Relaxed structures: GaAl5P6

In GaAl5P6, one Al atom in 20 (site 2 of 3) was replaced by Ni, Hg or Pb. All runs used one cell of 48 atoms, in which the atoms and the lattice relaxed.

GaAl5P6 (R3), relaxed in r2SCAN:
{"group": "R3", "cell": {"a": 6.69, "c": 19.057}, "sites": [["Al", "3a", 0, 0, 0.5], ["Al", "3a", 0, 0, 0.8332], ["Al", "9b", 0.0001, 0.3331, 0.3333], ["Ga", "3a", 0, 0, 0.1662], ["P", "3a", 0, 0, 0.0416], ["P", "3a", 0, 0, 0.3752], ["P", "3a", 0, 0, 0.7084], ["P", "9b", 0.0005, 0.3338, 0.8751]]}

GaAl5P6 (R3), relaxed in r2SCAN+rVV10:
{"group": "R3", "cell": {"a": 6.677, "c": 19.026}, "sites": [["Al", "3a", 0, 0, 0.5], ["Al", "3a", 0, 0, 0.8332], ["Al", "9b", 0.0001, 0.3331, 0.3333], ["Ga", "3a", 0, 0, 0.1662], ["P", "3a", 0, 0, 0.0417], ["P", "3a", 0, 0, 0.3752], ["P", "3a", 0, 0, 0.7085], ["P", "9b", 0.0007, 0.3339, 0.8751]]}

Ni substituting for Al (site 2 of 3) in GaAl5P6 (R3), 1 in 20, spin-polarized, relaxed in r2SCAN:
{"group": "R3", "cell": {"a": 13.35, "c": 19.022}, "sites": [["Al", "3a", 0, 0, 0.5001], ["Al", "9b", 0, 0.3333, 0.3333], ["Al", "9b", 0.0001, 0.8342, 0.0012], ["Al", "9b", 0.0002, 0.8333, 0.6666], ["Al", "9b", 0.1656, 0.1655, 0.3322], ["Al", "9b", 0.1664, 0.8329, 0.5001], ["Al", "9b", 0.1676, 0.3355, 0.8339], ["Ga", "3a", 0, 0, 0.8337], ["Ga", "9b", 0.0019, 0.5008, 0.8335], ["Ni", "3a", 0, 0, 0.1666], ["P", "3a", 0, 0, 0.2868], ["P", "3a", 0, 0, 0.6249], ["P", "3a", 0, 0, 0.958], ["P", "9b", 0, 0.3334, 0.1249], ["P", "9b", 0.0004, 0.8396, 0.1266], ["P", "9b", 0.0004, 0.5004, 0.6254], ["P", "9b", 0.001, 0.8333, 0.7915], ["P", "9b", 0.1667, 0.6674, 0.1243], ["P", "9b", 0.1667, 0.8333, 0.2914], ["P", "9b", 0.1668, 0.8329, 0.6251]]}

Ni substituting for Al (site 2 of 3) in GaAl5P6 (R3), 1 in 20, spin-polarized, relaxed in PBEsol:
{"group": "R3", "cell": {"a": 13.31, "c": 18.983}, "sites": [["Al", "3a", 0, 0, 0.5001], ["Al", "9b", 0.0001, 0.833, 0.6665], ["Al", "9b", 0.0003, 0.8344, 0.0018], ["Al", "9b", 0.0003, 0.3336, 0.9999], ["Al", "9b", 0.1648, 0.1647, 0.3323], ["Al", "9b", 0.1666, 0.833, 0.5002], ["Al", "9b", 0.1682, 0.8313, 0.8336], ["Ga", "3a", 0, 0, 0.8337], ["Ga", "9b", 0.0033, 0.502, 0.8333], ["Ni", "3a", 0, 0, 0.1676], ["P", "3a", 0, 0, 0.2855], ["P", "3a", 0, 0, 0.6249], ["P", "3a", 0, 0, 0.9577], ["P", "9b", 0.0001, 0.3337, 0.7916], ["P", "9b", 0.0003, 0.5006, 0.6252], ["P", "9b", 0.0003, 0.5002, 0.9578], ["P", "9b", 0.0006, 0.8434, 0.1271], ["P", "9b", 0.0013, 0.8334, 0.7914], ["P", "9b", 0.1665, 0.668, 0.1243], ["P", "9b", 0.1669, 0.8328, 0.6251]]}

Ni substituting for Al (site 2 of 3) in GaAl5P6 (R3), 1 in 20, spin-polarized, relaxed in r2SCAN+rVV10:
{"group": "R3", "cell": {"a": 13.322, "c": 18.99}, "sites": [["Al", "3a", 0, 0, 0.5001], ["Al", "9b", 0, 0.3333, 0.3334], ["Al", "9b", 0.0001, 0.8342, 0.0013], ["Al", "9b", 0.0002, 0.8333, 0.6666], ["Al", "9b", 0.1656, 0.1655, 0.3322], ["Al", "9b", 0.1663, 0.8329, 0.5002], ["Al", "9b", 0.1676, 0.3356, 0.8339], ["Ga", "3a", 0, 0, 0.8337], ["Ga", "9b", 0.0019, 0.5008, 0.8335], ["Ni", "3a", 0, 0, 0.1666], ["P", "3a", 0, 0, 0.2866], ["P", "3a", 0, 0, 0.6249], ["P", "3a", 0, 0, 0.9579], ["P", "9b", 0, 0.3332, 0.4582], ["P", "9b", 0.0004, 0.8399, 0.1266], ["P", "9b", 0.0005, 0.5004, 0.6253], ["P", "9b", 0.001, 0.8334, 0.7915], ["P", "9b", 0.1667, 0.6675, 0.1242], ["P", "9b", 0.1667, 0.8333, 0.2913], ["P", "9b", 0.1668, 0.8329, 0.6251]]}

Ni substituting for Al (site 2 of 3) in GaAl5P6 (R3), 1 in 20, spin-polarized, relaxed in HSE06:
{"group": "R3", "cell": {"a": 13.358, "c": 19.017}, "sites": [["Al", "3a", 0, 0, 0.5001], ["Al", "9b", 0, 0.3334, 0.3333], ["Al", "9b", 0, 0.834, 0.0008], ["Al", "9b", 0.0003, 0.8333, 0.6666], ["Al", "9b", 0.1656, 0.1654, 0.3324], ["Al", "9b", 0.1663, 0.8329, 0.5], ["Al", "9b", 0.1672, 0.3351, 0.8339], ["Ga", "3a", 0, 0, 0.8335], ["Ga", "9b", 0.0014, 0.5004, 0.8336], ["Ni", "3a", 0, 0, 0.1663], ["P", "3a", 0, 0, 0.2873], ["P", "3a", 0, 0, 0.625], ["P", "3a", 0, 0, 0.9581], ["P", "9b", 0.0001, 0.8383, 0.1261], ["P", "9b", 0.0003, 0.5003, 0.6254], ["P", "9b", 0.0004, 0.3335, 0.4582], ["P", "9b", 0.001, 0.8331, 0.7915], ["P", "9b", 0.1667, 0.8333, 0.2918], ["P", "9b", 0.1667, 0.6673, 0.1244], ["P", "9b", 0.1667, 0.833, 0.625]]}

Hg substituting for Al (site 2 of 3) in GaAl5P6 (R3), 1 in 20, relaxed in r2SCAN:
{"group": "R3", "cell": {"a": 13.413, "c": 19.115}, "sites": [["Al", "3a", 0, 0, 0.5001], ["Al", "9b", 0.0006, 0.8319, 0.9991], ["Al", "9b", 0.0007, 0.3335, 0.9997], ["Al", "9b", 0.0011, 0.501, 0.4993], ["Al", "9b", 0.166, 0.3337, 0.5001], ["Al", "9b", 0.1663, 0.6669, 0.0014], ["Al", "9b", 0.1664, 0.1664, 0.6666], ["Ga", "3a", 0, 0, 0.8347], ["Ga", "9b", 0.1662, 0.832, 0.1673], ["Hg", "3a", 0, 0, 0.1685], ["P", "3a", 0, 0, 0.2994], ["P", "3a", 0, 0, 0.6247], ["P", "3a", 0, 0, 0.959], ["P", "9b", 0.0002, 0.5003, 0.9585], ["P", "9b", 0.0004, 0.3345, 0.7913], ["P", "9b", 0.0005, 0.8242, 0.1221], ["P", "9b", 0.0005, 0.4997, 0.2912], ["P", "9b", 0.001, 0.8339, 0.4593], ["P", "9b", 0.1658, 0.1647, 0.7915], ["P", "9b", 0.1671, 0.3344, 0.9572]]}

Hg substituting for Al (site 2 of 3) in GaAl5P6 (R3), 1 in 20, relaxed in PBEsol:
{"group": "R3", "cell": {"a": 13.387, "c": 19.061}, "sites": [["Al", "3a", 0, 0, 0.4998], ["Al", "9b", 0.0007, 0.832, 0.9991], ["Al", "9b", 0.0008, 0.3336, 0.9998], ["Al", "9b", 0.0009, 0.501, 0.499], ["Al", "9b", 0.166, 0.3338, 0.5001], ["Al", "9b", 0.1663, 0.6669, 0.0015], ["Al", "9b", 0.1665, 0.1664, 0.6666], ["Ga", "3a", 0, 0, 0.8347], ["Ga", "9b", 0.1661, 0.832, 0.1674], ["Hg", "3a", 0, 0, 0.1686], ["P", "3a", 0, 0, 0.299], ["P", "3a", 0, 0, 0.6246], ["P", "3a", 0, 0, 0.9589], ["P", "9b", 0.0003, 0.5003, 0.9585], ["P", "9b", 0.0004, 0.3348, 0.7914], ["P", "9b", 0.0005, 0.4997, 0.2913], ["P", "9b", 0.0007, 0.8334, 0.4594], ["P", "9b", 0.0008, 0.8253, 0.1224], ["P", "9b", 0.1655, 0.1645, 0.7915], ["P", "9b", 0.1672, 0.3345, 0.9571]]}

Hg substituting for Al (site 2 of 3) in GaAl5P6 (R3), 1 in 20, relaxed in r2SCAN+rVV10:
{"group": "R3", "cell": {"a": 13.381, "c": 19.088}, "sites": [["Al", "3a", 0, 0, 0.5001], ["Al", "9b", 0.0006, 0.8319, 0.9991], ["Al", "9b", 0.0007, 0.3335, 0.9998], ["Al", "9b", 0.0009, 0.5009, 0.4993], ["Al", "9b", 0.166, 0.3337, 0.5001], ["Al", "9b", 0.1663, 0.6669, 0.0015], ["Al", "9b", 0.1665, 0.1664, 0.6666], ["Ga", "3a", 0, 0, 0.8347], ["Ga", "9b", 0.1662, 0.8321, 0.1674], ["Hg", "3a", 0, 0, 0.1688], ["P", "3a", 0, 0, 0.2994], ["P", "3a", 0, 0, 0.6247], ["P", "3a", 0, 0, 0.9589], ["P", "9b", 0.0003, 0.5003, 0.9584], ["P", "9b", 0.0004, 0.3346, 0.7913], ["P", "9b", 0.0005, 0.4997, 0.2911], ["P", "9b", 0.0006, 0.8244, 0.122], ["P", "9b", 0.0008, 0.8337, 0.4593], ["P", "9b", 0.1657, 0.1647, 0.7914], ["P", "9b", 0.1671, 0.3345, 0.9571]]}

Pb substituting for Al (site 2 of 3) in GaAl5P6 (R3), 1 in 20, spin-polarized, relaxed in r2SCAN:
{"group": "R3", "cell": {"a": 13.461, "c": 19.151}, "sites": [["Al", "3a", 0, 0, 0.5001], ["Al", "9b", 0.0001, 0.8341, 0.667], ["Al", "9b", 0.0005, 0.8305, 0.997], ["Al", "9b", 0.0006, 0.3335, 0.9999], ["Al", "9b", 0.0049, 0.5022, 0.4992], ["Al", "9b", 0.1645, 0.6669, 0.0025], ["Al", "9b", 0.1658, 0.3335, 0.5002], ["Ga", "3a", 0, 0, 0.8349], ["Ga", "9b", 0.1687, 0.8307, 0.1682], ["P", "3a", 0, 0, 0.3046], ["P", "3a", 0, 0, 0.6249], ["P", "3a", 0, 0, 0.9602], ["P", "9b", 0.0002, 0.3346, 0.7913], ["P", "9b", 0.0005, 0.8129, 0.1194], ["P", "9b", 0.0013, 0.4997, 0.2911], ["P", "9b", 0.002, 0.835, 0.4599], ["P", "9b", 0.1655, 0.1631, 0.7919], ["P", "9b", 0.1664, 0.8331, 0.2925], ["P", "9b", 0.1669, 0.3351, 0.9567], ["Pb", "3a", 0, 0, 0.1651]]}

Pb substituting for Al (site 2 of 3) in GaAl5P6 (R3), 1 in 20, spin-polarized, relaxed in PBEsol (doubtful):
{"group": "R3", "cell": {"a": 13.433, "c": 19.104}, "sites": [["Al", "3a", 0, 0, 0.5], ["Al", "9b", 0.0002, 0.834, 0.667], ["Al", "9b", 0.0006, 0.8307, 0.9967], ["Al", "9b", 0.0006, 0.3335, 0.9999], ["Al", "9b", 0.0046, 0.5017, 0.4991], ["Al", "9b", 0.1642, 0.667, 0.0025], ["Al", "9b", 0.1662, 0.3337, 0.5002], ["Ga", "3a", 0, 0, 0.8348], ["Ga", "9b", 0.1689, 0.3379, 0.1684], ["P", "3a", 0, 0, 0.3045], ["P", "3a", 0, 0, 0.625], ["P", "3a", 0, 0, 0.96], ["P", "9b", 0.0007, 0.8139, 0.1195], ["P", "9b", 0.0012, 0.4996, 0.2912], ["P", "9b", 0.0014, 0.3335, 0.1247], ["P", "9b", 0.0015, 0.8345, 0.4599], ["P", "9b", 0.1655, 0.1636, 0.7919], ["P", "9b", 0.1665, 0.8331, 0.2925], ["P", "9b", 0.1669, 0.3352, 0.9566], ["Pb", "3a", 0, 0, 0.1652]]}

Pb substituting for Al (site 2 of 3) in GaAl5P6 (R3), 1 in 20, spin-polarized, relaxed in r2SCAN+rVV10:
{"group": "R3", "cell": {"a": 13.432, "c": 19.112}, "sites": [["Al", "3a", 0, 0, 0.5], ["Al", "9b", 0.0002, 0.8342, 0.667], ["Al", "9b", 0.0005, 0.8305, 0.997], ["Al", "9b", 0.0006, 0.3335, 0.9999], ["Al", "9b", 0.0048, 0.5021, 0.4992], ["Al", "9b", 0.1644, 0.667, 0.0024], ["Al", "9b", 0.166, 0.3336, 0.5002], ["Ga", "3a", 0, 0, 0.8349], ["Ga", "9b", 0.1688, 0.8308, 0.1683], ["P", "3a", 0, 0, 0.3045], ["P", "3a", 0, 0, 0.6249], ["P", "3a", 0, 0, 0.9602], ["P", "9b", 0.0001, 0.3346, 0.7913], ["P", "9b", 0.0005, 0.8132, 0.1195], ["P", "9b", 0.0013, 0.4997, 0.2911], ["P", "9b", 0.0018, 0.8348, 0.4598], ["P", "9b", 0.1654, 0.1633, 0.7919], ["P", "9b", 0.1664, 0.833, 0.2925], ["P", "9b", 0.1669, 0.3351, 0.9567], ["Pb", "3a", 0, 0, 0.1651]]}

Pb substituting for Al (site 2 of 3) in GaAl5P6 (R3), 1 in 20, spin-polarized, relaxed in HSE06:
{"group": "R3", "cell": {"a": 13.463, "c": 19.132}, "sites": [["Al", "3a", 0, 0, 0.4999], ["Al", "9b", 0.0001, 0.8341, 0.667], ["Al", "9b", 0.0004, 0.8304, 0.997], ["Al", "9b", 0.0005, 0.3335, 0.9999], ["Al", "9b", 0.0049, 0.5022, 0.4991], ["Al", "9b", 0.1646, 0.6669, 0.0024], ["Al", "9b", 0.1659, 0.3336, 0.5001], ["Ga", "3a", 0, 0, 0.8349], ["Ga", "9b", 0.1688, 0.8307, 0.1682], ["P", "3a", 0, 0, 0.3042], ["P", "3a", 0, 0, 0.6249], ["P", "3a", 0, 0, 0.9604], ["P", "9b", 0.0002, 0.3343, 0.7913], ["P", "9b", 0.0003, 0.8134, 0.1196], ["P", "9b", 0.0013, 0.4997, 0.2911], ["P", "9b", 0.0022, 0.8352, 0.4598], ["P", "9b", 0.1656, 0.1634, 0.7919], ["P", "9b", 0.1665, 0.8331, 0.2927], ["P", "9b", 0.1669, 0.335, 0.9568], ["Pb", "3a", 0, 0, 0.1649]]}
